Computed properties of In6P3BiSb2 (P3m1)

This crystal was built from In6P3AsSb2 (P3m1; itself made from InP by substitution) by replacing As by Bi.

VASP relaxed the cell in r2SCAN, with PBE PAW potentials (P, In_d, Sb, Bi_d), a 520 eV cutoff, Gaussian smearing of 0.1 eV. A copy was also relaxed with PBEsol (VASP), the machine-learned potential PET-MAD-S 1.6 and LDA (Quantum ESPRESSO).

Computing times, on virtual CPUs of a shared AMD EPYC server
Method | k-points | One run
r2SCAN (VASP) | 8×8×2 | not given
PBEsol (VASP) | 8×8×2 | not given
LDA (Quantum ESPRESSO) | 8×8×2 | not given
MS2 (GPAW) | 8×8×2 | 48 min on 8 CPUs
TASK (GPAW) | 8×8×2 | 19 min on 8 CPUs
TASK (VASP) | 8×8×2 | not given
HSE06 (VASP) | 8×8×2 | not given
M06-SX (VASP) | 4×4×1 | not given
PET-MAD-S 1.6 | n/a | under 1 s on 1 CPU
One run is the wall time to compute the 12-atom cell from scratch, at fixed geometry with those k-points, plus any analysis of its bands, orbitals and charges, which differs between methods. HSE06 (VASP) takes its exact exchange from every second k-point along each axis.

The formation energy's elemental references include orthorhombic P. Optical values are for the mean permittivity over polarisations, from direct transitions, broadened by 0.1 eV or more, and lack excitons, local fields and phonons. They have a k-mesh of their own (12×12×4), which can leave them a few per cent off. In tests on known crystals, the index and extinction at 193 nm were typically 0.1 off, and at times 0.6.

The crystal is trigonal (P3m1). Its primitive cell in extended XYZ format, in Å:
12
Lattice="0 2.2096 -3.8271 0 2.2096 3.8271 21.8273 0 0" pbc="T T T"
P 2.809 0 0
P 10.015 2.21 -1.276
P 17.223 2.21 1.276
Bi 20.865 2.21 -1.276
In 0.26 0 0
In 3.55 2.21 1.276
In 7.457 2.21 -1.276
In 10.751 0 0
In 14.659 2.21 1.276
In 17.948 2.21 -1.276
Sb 6.383 2.21 1.276
Sb 13.587 0 0

At 0 K, PET-MAD-S 1.6 finds no imaginary vibration in a supercell of 48 atoms.

Property | r2SCAN | PBEsol | PET-MAD-S 1.6 | LDA
Formation energy (eV/atom) | −0.204 | −0.050 | −0.208 | −0.060
Volume per atom (Å³) | 30.76 | 30.29 | 30.60 | 29.36
Reflectance at 589 nm (%) | 38.1 | 39.2 | n/a | n/a
Refractive index at 589 nm | 3.77 | 3.77 | n/a | n/a
Extinction coefficient at 193 nm | 2.26 | 2.16 | n/a | n/a
Bulk modulus (GPa) | n/a | n/a | 49 | n/a

It has no band gap in r2SCAN.